Relaxed structures: InAl3N4

One point defect at a time was put into InAl3N4: In vacancy; Al-on-In antisite; O interstitial. The perfect cell has 32 atoms. Its lattice was held, and the atoms relaxed.

A neutral In vacancy in InAl3N4 (P3m1), 32-atom cell, spin-polarized, relaxed in PBE (Quantum ESPRESSO):
{"group": "P3m1", "cell": {"a": 6.456, "c": 10.551}, "sites": [["Al", "1a", 0, 0, 0.245], ["Al", "1b", "1/3", "2/3", 0.0161], ["Al", "1b", "1/3", "2/3", 0.4837], ["Al", "3d", 0, 0.5, 0.2501], ["Al", "3d", 0.3308, 0.1654, 0.0157], ["Al", "3d", 0.3323, 0.1661, 0.4823], ["In", "3d", 0.0021, 0.501, 0.7561], ["N", "1a", 0, 0, 0.4288], ["N", "1a", 0, 0, 0.983], ["N", "1b", "1/3", "2/3", 0.196], ["N", "1b", "1/3", "2/3", 0.6635], ["N", "3d", 0.0014, 0.5007, 0.4301], ["N", "3d", 0.3367, 0.1684, 0.1979], ["N", "3d", 0.3399, 0.17, 0.6618], ["N", "3d", 0.5, 0, 0.9631]]}

A neutral Al-on-In antisite in InAl3N4 (P3m1), 32-atom cell, relaxed in PBE (Quantum ESPRESSO):
{"group": "P3m1", "cell": {"a": 6.456, "c": 10.551}, "sites": [["Al", "1a", 0, 0, 0.2516], ["Al", "1a", 0, 0, 0.7447], ["Al", "1b", "1/3", "2/3", 0.0164], ["Al", "1b", "1/3", "2/3", 0.4861], ["Al", "3d", 0.3296, 0.1648, 0.0107], ["Al", "3d", 0.3302, 0.1651, 0.4911], ["Al", "3d", 0.5008, 0.0016, 0.251], ["In", "3d", 0.0001, 0.5001, 0.7529], ["N", "1a", 0, 0, 0.4324], ["N", "1a", 0, 0, 0.9398], ["N", "1b", "1/3", "2/3", 0.1982], ["N", "1b", "1/3", "2/3", 0.6639], ["N", "3d", 0.001, 0.5005, 0.9622], ["N", "3d", 0.3068, 0.1534, 0.6734], ["N", "3d", 0.3309, 0.1654, 0.1936], ["N", "3d", 0.5014, 0.0028, 0.434]]}

A neutral O interstitial in InAl3N4 (P3m1), 32-atom cell, relaxed in PBE (Quantum ESPRESSO):
33
Lattice="6.4563 0 0 -3.2281 5.5913 0 0 0 10.5507" pbc="T T T"
N -1.614 2.92 0.006
Al 1.614 0.931 0.214
Al 4.842 0.926 0.214
Al 0.053 3.781 0.283
Al 3.175 3.781 0.283
N 4.842 0.913 2.139
N 1.614 0.951 2.1
N 0.015 3.747 2.168
N 3.213 3.747 2.168
Al 0.011 0.021 2.676
Al 3.217 0.021 2.676
Al 1.614 2.794 2.695
Al 4.842 2.792 2.669
N 0.026 0.03 4.551
N 3.202 0.03 4.551
N -1.614 2.815 4.597
N 1.614 2.796 4.573
Al 4.842 0.891 5.065
Al 0.044 3.78 5.092
Al 3.184 3.78 5.092
Al 1.614 0.95 5.178
N 4.842 0.812 6.911
N 0.102 3.824 6.975
N 3.126 3.824 6.975
N 1.614 0.956 7.074
In -1.614 2.813 7.336
In -0.017 0.048 8.019
In 3.245 0.048 8.019
In 1.614 2.825 8.007
O 4.842 2.086 9.305
N 1.614 2.812 10.216
N -3.22 5.587 10.233
N -0.008 5.587 10.233
